PdCoOS (R3m)

PdCoOS was built from PdCoOSe (R3m; itself made from PdCoO2 by substitution) by replacing Se by S.

Method
The geometry is from PBEsol (GPAW, 800 eV cutoff) under symmetry constraints. Single-point runs followed with PBEsol+U (VASP; U = 4 eV on Co d). Values from the machine-learned potential SevenNet-l3i5 follow a separate relaxation.

Computing times, on virtual CPUs of a shared server
Method | k-points | One run
PBEsol (GPAW) | 14×14×14 | 4.3 min on 8 CPUs
PBEsol+U (VASP) | 14×14×14 | not given
SevenNet-l3i5 | n/a | under 1 s on 1 CPU
One run is the wall time to compute the 4-atom cell from scratch, at fixed geometry with those k-points, plus any analysis of its bands, orbitals and charges, which differs between methods.

The density of states is a broadened average over interpolated bands, and can be 20% or more from the value at the Fermi level itself. The orbitals' densities at the program's own Fermi level add up to more than the PBEsol density of states. Two such values in three are over 10% too low, and some by half. The properties listed below are for a state with no moment on Co. The formation energy's elemental references include the S8 molecule. The Fermi velocity is from interpolated bands, which at times puts it 10 to 20% too low.

Structure
The crystal is trigonal (R3m). Its primitive cell in extended XYZ format, in Å:
4
Lattice="0 2.6193 -1.5122 0 0 -3.0245 -6.3735 -0.8731 1.5122" pbc="T T T"
O -2.098 0 0
Co -3.089 0.873 -1.512
S -4.265 1.746 -3.024
Pd -0.109 0 0

Properties
Formation energy (eV/atom): PBEsol gives −0.565
Volume per atom (Å³): PBEsol gives 12.62, SevenNet-l3i5 gives 13.24
Bulk modulus (GPa): SevenNet-l3i5 gives 142
Density of states at E_F (states/eV per atom): PBEsol gives 0.41, PBEsol+U gives 0.25
Mean Fermi velocity (10⁵ m/s): PBEsol gives 2.8, PBEsol+U gives 4.4

It has no band gap in PBEsol, and the states at the Fermi level are mainly Co d and Pd d.

Stability
At 0 K, SevenNet-l3i5 finds no imaginary vibration in a supercell of 16 atoms.